Relaxed structures: Ca2AgSn

In Ca2AgSn, every Sn atom was replaced by Ga, In or Pb. Each began in the structure of Ca2AgSn, and the atoms and the lattice relaxed within its symmetry.

Ca2AgGa (Amm2), relaxed in PBEsol (VASP):
{"group": "Amm2", "cell": {"a": 4.523, "b": 4.087, "c": 11.131}, "sites": [["Ag", "2a", 0, 0, 0.4358], ["Ca", "2a", 0, 0, 0.1444], ["Ca", "2b", 0.5, 0, 0.8536], ["Ga", "2b", 0.5, 0, 0.5663]]}

Ca2AgPb (Amm2), held on the lattice of Ca2AgSn, relaxed in PBEsol (VASP):
{"group": "Amm2", "cell": {"a": 4.846, "b": 3.747, "c": 11.791}, "sites": [["Ag", "2a", 0, 0, 0.4233], ["Ca", "2a", 0, 0, 0.1504], ["Ca", "2b", 0.5, 0, 0.8507], ["Pb", "2b", 0.5, 0, 0.5756]]}
